Monoclinic Mn2SiTeO7 from first principles

Mn2SiTeO7 was modelled from Mn2SiWO7 (Cm; itself made from Mn2V2O7 by substitution) by replacing W by Te.

The geometry is from PBEsol (VASP, 520 eV cutoff) under symmetry constraints. Single-point runs followed with SCAN (VASP). Values from the machine-learned potential PET-OMat-S follow a separate relaxation.

Computing times, on virtual CPUs of a shared server
Method | k-points | One run
PBEsol (VASP) | 6×6×7 | 3.2 min on 4 CPUs
SCAN (VASP) | 6×6×7 | 6.2 min on 8 CPUs
PET-OMat-S | n/a | under 1 s on 1 CPU
One run is the wall time to compute the 11-atom cell from scratch, at fixed geometry with those k-points, plus any analysis of its bands, orbitals and charges, which differs between methods.

The cell's proportions changed by 29% as it relaxed. Spin-orbit coupling is left out of the properties listed below, though the crystal holds Te. The formation energy's elemental references include antiferromagnetic fcc Mn. The spins were started parallel, and another order may lie lower.

{"space_group": "Cm (No. 8)", "abc_angstrom": [6.319, 8.148, 5.07], "angles": [90, 93.75, 90], "sites": [["O", "2a", 0.0829, 0, 0.8535], ["O", "2a", 0.4559, 0, 0.8446], ["O", "2a", 0.5257, 0, 0.3263], ["O", "4b", 0.225, 0.174, 0.2567], ["O", "4b", 0.2522, 0.3197, 0.6954], ["Si", "2a", 0.2844, 0, 0.0913], ["Mn", "4b", 0.4533, 0.1867, 0.5164], ["Te", "2a", 0.79, 0, 0.9473]]}

At 0 K, PET-OMat-S finds it unstable against strain.

Property | Method and value
Band gap (eV) | PBEsol gives 0.98, SCAN gives 1.53
Formation energy (eV/atom) | PBEsol gives −1.744
Spin moment per atom (μB) | PBEsol gives 0.73, SCAN gives 0.73
Volume per atom (Å³) | PBEsol gives 11.84, PET-OMat-S gives 12.65

In PBEsol the valence edge is mainly Mn d and O p; the conduction edge is mainly Mn d and O p.